Relaxed structures: NiSe

Films of NiSe were cut with (001), (100), (110) or (101) faces. Each has the bulk's composition, and bare surfaces. The in-plane lattice was held at the bulk's, and all atoms relaxed.

NiSe (P42/mnm), relaxed in r2SCAN:
{"group": "P4_2/mnm", "cell": {"a": 6.422, "c": 3.638}, "sites": [["Ni", "4f", 0.1377, 0.1377, 0], ["Se", "4g", 0.2102, 0.7898, 0]]}

NiSe (P42/mnm), relaxed in PBEsol:
{"group": "P4_2/mnm", "cell": {"a": 6.427, "c": 3.558}, "sites": [["Ni", "4f", 0.1364, 0.1364, 0], ["Se", "4g", 0.2099, 0.7901, 0]]}

The (001) surface of NiSe (P42/mnm), 10.7 Å film, relaxed in r2SCAN:
24
Lattice="6.4209 0 0 0 6.4209 0 0 0 21.8925" pbc="T T F"
Se 5.101 1.32 6.373
Se 1.32 5.101 6.373
Ni 0.863 0.863 6.534
Ni 5.558 5.558 6.534
Se 1.879 1.879 8.224
Ni 4.117 2.304 8.165
Ni 2.304 4.117 8.165
Se 4.542 4.542 8.224
Ni 0.886 0.886 10.046
Se 5.071 1.35 10.029
Se 1.35 5.071 10.029
Ni 5.535 5.535 10.046
Ni 4.097 2.324 11.847
Ni 2.324 4.097 11.847
Se 1.861 1.861 11.863
Se 4.56 4.56 11.863
Ni 0.906 0.906 13.728
Se 5.089 1.331 13.668
Se 1.331 5.089 13.668
Ni 5.515 5.515 13.728
Ni 4.074 2.347 15.359
Ni 2.347 4.074 15.359
Se 1.891 1.891 15.52
Se 4.53 4.53 15.52

The (001) surface of NiSe (P42/mnm), 10.7 Å film, relaxed in PBEsol:
24
Lattice="6.4276 0 0 0 6.4276 0 0 0 21.8925" pbc="T T F"
Se 5.107 1.32 6.459
Se 1.32 5.107 6.459
Ni 0.854 0.854 6.622
Ni 5.573 5.573 6.622
Ni 4.111 2.317 8.216
Ni 2.317 4.111 8.216
Se 1.882 1.882 8.276
Se 4.546 4.546 8.276
Se 5.08 1.347 10.043
Se 1.347 5.08 10.043
Ni 0.881 0.881 10.066
Ni 5.546 5.546 10.066
Se 1.866 1.866 11.849
Ni 4.095 2.333 11.826
Ni 2.333 4.095 11.826
Se 4.561 4.561 11.849
Se 5.096 1.332 13.616
Se 1.332 5.096 13.616
Ni 0.897 0.897 13.676
Ni 5.53 5.53 13.676
Ni 4.068 2.36 15.271
Ni 2.36 4.068 15.271
Se 1.894 1.894 15.434
Se 4.534 4.534 15.434

The (100) surface of NiSe (P42/mnm), 9.6 Å film, relaxed in r2SCAN:
12
Lattice="6.4209 0 0 0 3.639 0 0 0 20.8896" pbc="T T F"
Se 1.531 0 6.64
Ni 2.382 1.819 7.75
Se 4.755 1.819 8.028
Ni 6.362 0 8.37
Se 1.183 1.819 9.76
Ni 3.521 1.819 9.979
Ni 0.311 0 10.91
Se 4.393 0 11.13
Ni 3.152 1.819 12.52
Se 1.545 0 12.861
Ni 5.593 0 13.14
Se 4.741 1.819 14.249

The (100) surface of NiSe (P42/mnm), 9.6 Å film, relaxed in PBEsol:
12
Lattice="6.4276 0 0 0 3.5576 0 0 0 20.8896" pbc="T T F"
Se 1.524 0 6.629
Ni 2.388 1.779 7.772
Se 4.772 1.779 8.083
Ni 6.408 0 8.374
Se 1.174 1.779 9.765
Ni 3.49 1.779 9.979
Ni 0.277 0 10.911
Se 4.387 0 11.124
Ni 3.194 1.779 12.516
Se 1.558 0 12.806
Ni 5.602 0 13.117
Se 4.737 1.779 14.26

The (110) surface of NiSe (P42/mnm), 9.1 Å film, relaxed in r2SCAN:
16
Lattice="3.639 0 0 0 9.0806 0 0 0 21.3608" pbc="T T F"
Se 1.819 0 6.51
Ni 0 4.54 7.342
Ni 1.819 1.25 8.35
Se 0 2.617 8.399
Se 0 6.464 8.399
Ni 1.819 7.83 8.35
Ni 0 4.54 9.721
Se 1.819 0 10.276
Se 1.819 4.54 11.085
Ni 0 0 11.64
Se 0 1.924 12.961
Ni 1.819 3.29 13.011
Ni 1.819 5.791 13.011
Se 0 7.157 12.961
Ni 0 0 14.019
Se 1.819 4.54 14.851

The (110) surface of NiSe (P42/mnm), 9.1 Å film, relaxed in PBEsol:
16
Lattice="3.5576 0 0 0 9.0901 0 0 0 21.3608" pbc="T T F"
Se 1.779 0 6.501
Ni 0 4.545 7.336
Ni 1.779 1.238 8.347
Ni 1.779 7.852 8.347
Se 0 2.63 8.4
Se 0 6.461 8.4
Ni 0 4.545 9.713
Se 1.779 0 10.263
Se 1.779 4.545 11.098
Ni 0 0 11.648
Se 0 1.916 12.96
Ni 1.779 3.307 13.014
Ni 1.779 5.783 13.014
Se 0 7.175 12.96
Ni 0 0 14.025
Se 1.779 4.545 14.86

The (101) surface of NiSe (P42/mnm), 9.3 Å film, relaxed in r2SCAN:
24
Lattice="6.4209 0 0 0 7.38 0 0 0 20.5308" pbc="T T F"
Se 4.821 1.102 6.308
Se 4.811 4.792 6.308
Ni 2.961 0.72 7.519
Ni 4.23 2.979 7.491
Ni 0.25 4.41 7.519
Ni 5.402 6.669 7.491
Se 1.944 2.853 7.728
Se 1.267 6.543 7.728
Se 5.073 2.725 9.622
Se 4.559 6.415 9.622
Ni 0.884 3.188 9.743
Ni 2.327 6.878 9.743
Ni 4.094 0.963 10.787
Ni 5.537 4.653 10.787
Se 1.862 1.425 10.908
Se 1.348 5.115 10.908
Se 5.154 1.297 12.803
Se 4.477 4.987 12.803
Ni 1.019 1.171 13.04
Ni 6.171 3.43 13.012
Ni 2.191 4.861 13.04
Ni 3.46 7.12 13.012
Se 1.61 3.048 14.223
Se 1.6 6.738 14.223

The (101) surface of NiSe (P42/mnm), 9.3 Å film, relaxed in PBEsol:
24
Lattice="6.4276 0 0 0 7.3465 0 0 0 20.5308" pbc="T T F"
Se 4.799 1.091 6.347
Se 4.842 4.764 6.347
Ni 4.214 2.97 7.51
Ni 5.428 6.643 7.51
Ni 3.01 0.695 7.654
Ni 0.204 4.368 7.654
Se 1.937 2.82 7.795
Se 1.277 6.493 7.795
Se 5.082 2.717 9.61
Se 4.559 6.39 9.61
Ni 0.88 3.159 9.796
Ni 2.334 6.832 9.796
Ni 4.094 0.972 10.735
Ni 5.548 4.646 10.735
Se 1.868 1.415 10.921
Se 1.346 5.088 10.921
Se 5.15 1.311 12.736
Se 4.491 4.985 12.736
Ni 6.224 3.437 12.877
Ni 3.418 7.11 12.877
Ni 1 1.162 13.021
Ni 2.214 4.835 13.021
Se 1.585 3.04 14.184
Se 1.629 6.714 14.184
